Computed properties of CdHg2S3 (Cc)

The starting structure is a calculated one from the Alexandria database (agm005664186).

How was it computed?
VASP relaxed the cell in r2SCAN, with PBE PAW potentials (S, Cd, Hg), a 450 eV cutoff, Gaussian smearing of 0.02 eV. That geometry also served for the hybrid HSE06 (VASP). A copy was also relaxed with PBEsol (VASP).

Computing times, on virtual CPUs of a shared Intel Xeon server
Method | k-points | One run
r2SCAN (VASP) | 4×4×4 | not given
PBEsol (VASP) | 4×4×4 | not given
MS2 (GPAW) | 4×4×4 | 12 min on 8 CPUs
r2SCAN0 (VASP) | 3×3×2 | not given
HSE06 (VASP) | 3×3×2 | not given
One run is the wall time to compute the 12-atom cell from scratch, at fixed geometry with those k-points, plus any analysis of its bands, orbitals and charges, which differs between methods.

Spin-orbit coupling is left out of the properties listed below, though the crystal holds Hg. The formation energy's elemental references include the S8 molecule. Optical values are for the mean permittivity over polarisations, from direct transitions, broadened by 0.1 eV or more, and lack excitons, local fields and phonons. They have a k-mesh of their own (6×6×6), which can leave them a few per cent off. For HSE06 they come from the transitions of r2SCAN, all moved by the difference between the direct gaps, which can jump by a few tenths of an eV where that gap changes its k-point or its bands. The onset of absorption is not the band gap. In tests on known crystals, it was typically 23% too low in PBEsol and 8% too low in r2SCAN, but 9% too high with the hybrid HSE06.

Where are the atoms?
Monoclinic, Cc (No. 9), with a = 7.248 Å, b = 12.552 Å, c = 7.255 Å, β = 109.5°
S 4a (0.124, 0.7490, 0.376), 4a (0.124, 0.4183, 0.373), 4a (0.127, 0.0838, 0.376)
Cd 4a (0.001, 0.4166, 0.001)
Hg 4a (0.500, 0.5830, 0.001), 4a (0.001, 0.7492, 0.000)

What does the calculation predict?
Band gap (eV): r2SCAN gives 0.33, HSE06 gives 0.95, PBEsol gives 0.00
Formation energy (eV/atom): r2SCAN gives −0.392, PBEsol gives −0.320
Volume per atom (Å³): r2SCAN gives 25.92, PBEsol gives 25.28
Onset of strong absorption (10 per μm), in eV: r2SCAN gives 2.10, HSE06 gives 2.40

In r2SCAN the valence edge is mainly S p and Hg d; the conduction edge is mainly Hg s and S s. r2SCAN0 typically makes a semiconductor's gap 0.7 eV too wide. The hybrid r2SCAN0 in the program VASP disagrees on the band gap, giving 1.69 eV. GAM in the program VASP disagrees on the formation energy, giving −0.164 eV/atom.

What is known of its stability?
At 0 K, the machine-learned potential SevenNet-0 finds no imaginary vibration at the zone centre.